Relaxed structures: TiSnS2Se2

Sheets with different numbers of (100) layers were taken from layered TiSnS2Se2, stacked as in the bulk. Each sheet stands free in vacuum, and its atoms and in-plane lattice relaxed.

A sheet of TiSnS2Se2 (Cm), 1 layer, relaxed in PBE+D3(BJ) (VASP):
6
Lattice="6.4456 0 0 0 3.5375 0 0 0 16.0276" pbc="T T F"
Se 5.1 1.769 6.488
Se 2.313 0 6.552
Sn 0.056 0 7.955
Ti 3.223 1.769 8.323
S 4.288 0 9.522
S 1.134 1.769 9.502

A sheet of TiSnS2Se2 (Cm), 2 layers, relaxed in PBE+D3(BJ) (VASP):
12
Lattice="6.4464 0 0 0 3.5346 0 0 0 21.8942" pbc="T T F"
Se 2.33 0 6.531
Se 5.107 1.767 6.468
Sn 0.069 0 7.923
Ti 3.242 1.767 8.306
S 4.295 0 9.512
S 1.149 1.767 9.468
Se 1.922 0 12.383
Se 5.55 1.767 12.439
Sn 3.304 1.767 13.862
Ti 0.021 0 14.19
S 4.384 0 15.399
S 1.076 1.767 15.404

A sheet of TiSnS2Se2 (Cm), 3 layers, relaxed in PBE+D3(BJ) (VASP):
18
Lattice="6.4466 0 0 0 3.5346 0 0 0 27.7609" pbc="T T F"
Se 2.337 0 6.516
Se 5.113 1.767 6.454
Sn 0.075 0 7.907
Ti 3.25 1.767 8.292
S 4.302 0 9.498
S 1.156 1.767 9.452
Se 1.926 0 12.363
Se 5.57 1.767 12.42
Sn 3.317 1.767 13.824
Ti 0.042 0 14.177
S 4.4 0 15.361
S 1.088 1.767 15.395
Se 2.355 0 18.32
Se 5.175 1.767 18.265
Sn 0.108 0 19.744
Ti 3.273 1.767 20.071
S 4.328 0 21.286
S 1.189 1.767 21.281
